Computed properties of Sn4SbAs3 (Pm-3m)

This crystal was derived from SnAs (Fm-3m) by replacing 25% of the As by Sb in an ordered pattern.

We optimised the atoms and lattice with plane-wave PBEsol in VASP, keeping the symmetry. For comparison we relaxed it with the machine-learned potential PET-OMAD-S and PBE (GPAW).

Computing times, on virtual CPUs of a shared server
Method | k-points | One run
PBEsol (VASP) | 7×7×7 | not given
PBE (GPAW) | 7×7×7 | 1.8 min on 2 CPUs
SCAN (VASP) | 7×7×7 | not given
PET-OMAD-S | n/a | under 1 s on 1 CPU
One run is the wall time to compute the 8-atom cell from scratch, at fixed geometry with those k-points, plus any analysis of its bands, orbitals and charges, which differs between methods.

A machine-learned potential finds that this structure, once disturbed, distorts and gains at least 16 meV per atom. The density of states is a broadened average over interpolated bands, and can be 20% or more from the value at the Fermi level itself. In a related crystal, the density of states within 0.4 eV of E_F, shear modulus and Debye temperature from elasticity still moved on a denser k-mesh.

data_Sn4SbAs3
_symmetry_space_group_name_H-M 'Pm-3m'
_symmetry_Int_Tables_number 221
_cell_length_a 5.821
_cell_length_b 5.821
_cell_length_c 5.821
_cell_angle_alpha 90
_cell_angle_beta 90
_cell_angle_gamma 90
loop_
_atom_site_label
_atom_site_fract_x
_atom_site_fract_y
_atom_site_fract_z
Sb1 0 0 0
As1 0 0.5 0.5
Sn1 0.5 0.5 0.5
Sn2 0 0 0.5

Property | PBEsol | PET-OMAD-S | PBE
Formation energy (eV/atom) | −0.050 | n/a | −0.011
Volume per atom (Å³) | 24.66 | 24.57 | 25.79
Bulk modulus (GPa) | 70 | 65 | n/a
Density of states within 0.4 eV of E_F (states/eV per atom) | 0.38 | n/a | 0.41
Shear modulus (GPa) | 34 | 28 | n/a
Debye temperature from elasticity (K) | 252 | 229 | n/a

It has no band gap in PBEsol, and the states at the Fermi level are mainly As p, Sn p and Sn s.

At 0 K, PBEsol finds no imaginary vibration at the zone centre, though PBE finds a vibration that is very soft or unstable.